Relaxed structures: Mg3Cd3Zn2S8

One point defect at a time was put into Mg3Cd3Zn2S8: Zn vacancy (site 1 of 2); Zn vacancy (site 2 of 2); Zn interstitial. The perfect cell has 32 atoms. Its lattice was held, and the atoms relaxed.

Mg3Cd3Zn2S8 (P-4), relaxed in r2SCAN:
{"group": "P-4", "cell": {"a": 5.671, "c": 11.345}, "sites": [["Cd", "1c", 0.5, 0.5, 0], ["Cd", "2g", 0, 0.5, 0.7472], ["Mg", "1d", 0.5, 0.5, 0.5], ["Mg", "2g", 0, 0.5, 0.2523], ["S", "4h", 0.229, 0.2434, 0.1228], ["S", "4h", 0.236, 0.7486, 0.3829], ["Zn", "1a", 0, 0, 0], ["Zn", "1b", 0, 0, 0.5]]}

Mg3Cd3Zn2S8 (P-4), relaxed in PBEsol:
{"group": "P-4", "cell": {"a": 5.636, "c": 11.293}, "sites": [["Cd", "1c", 0.5, 0.5, 0], ["Cd", "2g", 0, 0.5, 0.7474], ["Mg", "1d", 0.5, 0.5, 0.5], ["Mg", "2g", 0, 0.5, 0.2516], ["S", "4h", 0.231, 0.2421, 0.1221], ["S", "4h", 0.2361, 0.751, 0.3826], ["Zn", "1a", 0, 0, 0], ["Zn", "1b", 0, 0, 0.5]]}

A neutral Zn vacancy (site 1 of 2) in Mg3Cd3Zn2S8 (P-4), 32-atom cell, spin-polarized, relaxed in r2SCAN (doubtful: the cell, or its vacuum, may be too small for this result):
{"group": "I-4", "cell": {"a": 8.02, "c": 22.69}, "sites": [["Cd", "4f", 0, 0.5, 0.5052], ["Cd", "8g", 0.2452, 0.7508, 0.3722], ["Mg", "2c", 0, 0.5, 0.25], ["Mg", "2d", 0, 0.5, 0.75], ["Mg", "8g", 0.2442, 0.2488, 0.3725], ["S", "8g", 0.0058, 0.7405, 0.0652], ["S", "8g", 0.0073, 0.7673, 0.5627], ["S", "8g", 0.0074, 0.2398, 0.3054], ["S", "8g", 0.0077, 0.246, 0.81], ["Zn", "2b", 0, 0, 0.5], ["Zn", "4e", 0, 0, 0.2466]]}

A neutral Zn vacancy (site 1 of 2) in Mg3Cd3Zn2S8 (P-4), 32-atom cell, spin-polarized, relaxed in PBEsol (doubtful):
{"group": "I-4", "cell": {"a": 7.97, "c": 22.585}, "sites": [["Cd", "4f", 0, 0.5, 0.0022], ["Cd", "8g", 0.2452, 0.2513, 0.1252], ["Mg", "2c", 0, 0.5, 0.25], ["Mg", "2d", 0, 0.5, 0.75], ["Mg", "8g", 0.2466, 0.7504, 0.1243], ["S", "8g", 0.0037, 0.7662, 0.0598], ["S", "8g", 0.0045, 0.7623, 0.5608], ["S", "8g", 0.0058, 0.2426, 0.8091], ["S", "8g", 0.0069, 0.2415, 0.3087], ["Zn", "2b", 0, 0, 0.5], ["Zn", "4e", 0, 0, 0.2495]]}

A neutral Zn vacancy (site 2 of 2) in Mg3Cd3Zn2S8 (P-4), 32-atom cell, spin-polarized, relaxed in r2SCAN (doubtful: the cell, or its vacuum, may be too small for this result):
{"group": "I-4", "cell": {"a": 8.02, "c": 22.69}, "sites": [["Cd", "2c", 0, 0.5, 0.25], ["Cd", "2d", 0, 0.5, 0.75], ["Cd", "8g", 0.24, 0.2447, 0.3732], ["Mg", "4f", 0, 0.5, 0.5096], ["Mg", "8g", 0.2377, 0.7539, 0.373], ["S", "8g", 0.0058, 0.297, 0.0681], ["S", "8g", 0.007, 0.7718, 0.305], ["S", "8g", 0.0077, 0.7586, 0.8148], ["S", "8g", 0.0088, 0.237, 0.5608], ["Zn", "2b", 0, 0, 0.5], ["Zn", "4e", 0, 0, 0.2426]]}

A neutral Zn vacancy (site 2 of 2) in Mg3Cd3Zn2S8 (P-4), 32-atom cell, spin-polarized, relaxed in PBEsol (doubtful):
{"group": "I-4", "cell": {"a": 7.97, "c": 22.585}, "sites": [["Cd", "2c", 0, 0.5, 0.25], ["Cd", "2d", 0, 0.5, 0.75], ["Cd", "8g", 0.2465, 0.2524, 0.3764], ["Mg", "4f", 0, 0.5, 0.5039], ["Mg", "8g", 0.2456, 0.7485, 0.3757], ["S", "8g", 0.0047, 0.7662, 0.3088], ["S", "8g", 0.0053, 0.7614, 0.8122], ["S", "8g", 0.0054, 0.2603, 0.0609], ["S", "8g", 0.0063, 0.2391, 0.5602], ["Zn", "2b", 0, 0, 0.5], ["Zn", "4e", 0, 0, 0.2473]]}

A neutral Zn interstitial in Mg3Cd3Zn2S8 (P-4), 32-atom cell, relaxed in r2SCAN:
33
Lattice="-5.6711 5.6711 0 -5.6711 -5.6711 0 5.6711 0 11.3452" pbc="T T T"
Cd -2.836 2.836 0.063
Zn -5.671 0 0.225
S -1.358 1.273 1.366
S -4.313 4.398 1.366
S -4.242 -1.347 1.476
S -7.1 1.347 1.476
Cd -5.666 -2.891 2.873
Mg -8.559 0.003 2.864
Mg -2.783 -0.003 2.864
Cd -5.676 2.891 2.873
S -7.143 -1.384 4.255
S -4.199 1.384 4.255
S -4.257 -4.35 4.379
S -1.414 -1.321 4.379
Zn -5.671 0 5.447
Mg -2.836 -2.836 5.662
Zn 0 0 5.705
Mg -2.836 2.836 5.666
S -1.24 -4.313 6.866
S -4.431 -1.359 6.866
S 1.351 -1.421 7.013
S -1.351 1.421 7.013
Zn -2.836 -2.836 8.55
Mg 0.01 -2.834 8.476
Cd -2.834 -0.019 8.466
Cd 2.834 0.019 8.466
Mg -0.01 2.834 8.476
S -4.359 1.375 9.927
S -1.312 4.296 9.927
S -1.205 -1.317 10.085
S 1.205 1.317 10.085
Zn -5.671 0 11.297
Cd -2.836 2.836 11.331

A neutral Zn interstitial in Mg3Cd3Zn2S8 (P-4), 32-atom cell, relaxed in PBEsol:
33
Lattice="-5.6356 5.6356 0 -5.6356 -5.6356 0 5.6356 0 11.2926" pbc="T T T"
Cd -2.818 2.818 0.051
Zn -5.636 0 0.229
S -1.344 1.279 1.349
S -4.292 4.357 1.349
S -4.222 -1.351 1.463
S -7.049 1.351 1.463
Mg -8.508 0.002 2.842
Mg -2.763 -0.002 2.842
Cd -5.631 -2.877 2.857
Cd -5.64 2.877 2.857
S -7.085 -1.377 4.232
S -4.187 1.377 4.232
S -4.243 -4.323 4.356
S -1.393 -1.313 4.356
Zn -5.636 0 5.423
Mg -2.818 -2.818 5.637
Mg -2.818 2.818 5.64
Zn 0 0 5.681
S -1.237 -4.296 6.847
S -4.398 -1.34 6.847
S 1.344 -1.4 6.983
S -1.344 1.4 6.983
Mg 0.011 -2.814 8.446
Cd -2.816 -0.017 8.43
Cd 2.816 0.017 8.43
Mg -0.011 2.814 8.446
Zn -2.818 -2.818 8.509
S -4.32 1.361 9.89
S -1.316 4.275 9.89
S -1.211 -1.299 10.04
S 1.211 1.299 10.04
Zn -5.636 0 11.242
Cd -2.818 2.818 11.278
